Relaxed structures: BaPdAg

In BaPdAg, one Ag atom in 12 was replaced by Cd or Pt. All runs used one cell of 36 atoms, in which the atoms and the lattice relaxed.

BaPdAg (P-6m2), relaxed in r2SCAN:
{"group": "P-6m2", "cell": {"a": 4.68, "c": 4.385}, "sites": [["Ag", "1f", "2/3", "1/3", 0.5], ["Ba", "1a", 0, 0, 0], ["Pd", "1d", "1/3", "2/3", 0.5]]}

BaPdAg (P-6m2), relaxed in PBEsol:
{"group": "P-6m2", "cell": {"a": 4.627, "c": 4.286}, "sites": [["Ag", "1f", "2/3", "1/3", 0.5], ["Ba", "1a", 0, 0, 0], ["Pd", "1d", "1/3", "2/3", 0.5]]}

BaPdAg (P-6m2), relaxed in r2SCAN+D3(BJ):
{"group": "P-6m2", "cell": {"a": 4.66, "c": 4.308}, "sites": [["Ag", "1f", "2/3", "1/3", 0.5], ["Ba", "1a", 0, 0, 0], ["Pd", "1d", "1/3", "2/3", 0.5]]}

BaPdAg (P-6m2), relaxed in HSE06:
{"group": "P-6m2", "cell": {"a": 4.735, "c": 4.385}, "sites": [["Ag", "1f", "2/3", "1/3", 0.5], ["Ba", "1a", 0, 0, 0], ["Pd", "1d", "1/3", "2/3", 0.5]]}

Cd substituting for Ag in BaPdAg (P-6m2), 1 in 12, relaxed in r2SCAN:
{"group": "R32", "cell": {"a": 16.227, "c": 13.2}, "sites": [["Ag", "6c", 0, 0, 0.1713], ["Ag", "9e", 0, 0.5005, 0.5], ["Ag", "18f", 0.0003, 0.5002, 0.1682], ["Ba", "9d", 0, 0.1647, 0], ["Ba", "9d", 0, 0.6665, 0], ["Ba", "18f", 0.0003, 0.1705, 0.3318], ["Cd", "3b", 0, 0, 0.5], ["Pd", "9e", 0, 0.3337, 0.5], ["Pd", "9e", 0, 0.8346, 0.5], ["Pd", "18f", 0.0003, 0.8335, 0.1669]]}

Cd substituting for Ag in BaPdAg (P-6m2), 1 in 12, relaxed in PBEsol:
{"group": "R32", "cell": {"a": 16.05, "c": 12.89}, "sites": [["Ag", "6c", 0, 0, 0.1727], ["Ag", "9e", 0, 0.5004, 0.5], ["Ag", "18f", 0, 0.5001, 0.1686], ["Ba", "9d", 0, 0.1642, 0], ["Ba", "9d", 0, 0.6663, 0], ["Ba", "18f", 0.0004, 0.171, 0.332], ["Cd", "3b", 0, 0, 0.5], ["Pd", "9e", 0, 0.3338, 0.5], ["Pd", "9e", 0, 0.834, 0.5], ["Pd", "18f", 0.0002, 0.8335, 0.1673]]}

Cd substituting for Ag in BaPdAg (P-6m2), 1 in 12, relaxed in r2SCAN+D3(BJ):
{"group": "R32", "cell": {"a": 16.166, "c": 12.95}, "sites": [["Ag", "6c", 0, 0, 0.1724], ["Ag", "9e", 0, 0.5004, 0.5], ["Ag", "18f", 0.0002, 0.5002, 0.1685], ["Ba", "9d", 0, 0.1644, 0], ["Ba", "9d", 0, 0.6663, 0], ["Ba", "18f", 0.0004, 0.1708, 0.332], ["Cd", "3b", 0, 0, 0.5], ["Pd", "9e", 0, 0.3337, 0.5], ["Pd", "9e", 0, 0.8345, 0.5], ["Pd", "18f", 0.0002, 0.8335, 0.1672]]}

Cd substituting for Ag in BaPdAg (P-6m2), 1 in 12, relaxed in HSE06:
{"group": "R32", "cell": {"a": 16.423, "c": 13.183}, "sites": [["Ag", "6c", 0, 0, 0.1722], ["Ag", "9e", 0, 0.5003, 0.5], ["Ag", "18f", 0.0005, 0.5005, 0.1686], ["Ba", "9d", 0, 0.1645, 0], ["Ba", "9d", 0, 0.6664, 0], ["Ba", "18f", 0.0005, 0.1708, 0.332], ["Cd", "3b", 0, 0, 0.5], ["Pd", "9e", 0, 0.3335, 0.5], ["Pd", "9e", 0, 0.8354, 0.5], ["Pd", "18f", 0.0003, 0.8334, 0.1669]]}

Pt substituting for Ag in BaPdAg (P-6m2), 1 in 12, relaxed in r2SCAN:
{"group": "R32", "cell": {"a": 16.163, "c": 13.145}, "sites": [["Ag", "6c", 0, 0, 0.3404], ["Ag", "9d", 0, 0.4986, 0], ["Ag", "18f", 0.0013, 0.5013, 0.6647], ["Ba", "9e", 0, 0.1699, 0.5], ["Ba", "9e", 0, 0.6676, 0.5], ["Ba", "18f", 0, 0.1608, 0.1649], ["Pd", "9d", 0, 0.3313, 0], ["Pd", "9d", 0, 0.8364, 0], ["Pd", "18f", 0.0003, 0.8331, 0.3349], ["Pt", "3a", 0, 0, 0]]}

Pt substituting for Ag in BaPdAg (P-6m2), 1 in 12, relaxed in PBEsol:
{"group": "R32", "cell": {"a": 15.986, "c": 12.851}, "sites": [["Ag", "6c", 0, 0, 0.3418], ["Ag", "9d", 0, 0.4987, 0], ["Ag", "18f", 0.0016, 0.5014, 0.6643], ["Ba", "9e", 0, 0.1704, 0.5], ["Ba", "9e", 0, 0.6677, 0.5], ["Ba", "18f", 0.0002, 0.1609, 0.1656], ["Pd", "9d", 0, 0.3314, 0], ["Pd", "9d", 0, 0.8366, 0], ["Pd", "18f", 0, 0.8328, 0.3355], ["Pt", "3a", 0, 0, 0]]}

Pt substituting for Ag in BaPdAg (P-6m2), 1 in 12, relaxed in r2SCAN+D3(BJ):
{"group": "R32", "cell": {"a": 16.086, "c": 12.941}, "sites": [["Ag", "6c", 0, 0, 0.1584], ["Ag", "9e", 0, 0.4987, 0.5], ["Ag", "18f", 0.0012, 0.5011, 0.1642], ["Ba", "9d", 0, 0.1704, 0], ["Ba", "9d", 0, 0.6677, 0], ["Ba", "18f", 0.0002, 0.1608, 0.6652], ["Pd", "9e", 0, 0.3314, 0.5], ["Pd", "9e", 0, 0.8359, 0.5], ["Pd", "18f", 0.0002, 0.833, 0.8352], ["Pt", "3b", 0, 0, 0.5]]}

Pt substituting for Ag in BaPdAg (P-6m2), 1 in 12, relaxed in HSE06:
{"group": "R32", "cell": {"a": 16.35, "c": 13.12}, "sites": [["Ag", "6c", 0, 0, 0.3424], ["Ag", "9d", 0, 0.4983, 0], ["Ag", "18f", 0.0011, 0.5012, 0.6636], ["Ba", "9e", 0, 0.1708, 0.5], ["Ba", "9e", 0, 0.668, 0.5], ["Ba", "18f", 0.0003, 0.1594, 0.1641], ["Pd", "9d", 0, 0.3311, 0], ["Pd", "9d", 0, 0.8363, 0], ["Pd", "18f", 0.0005, 0.8332, 0.3351], ["Pt", "3a", 0, 0, 0]]}
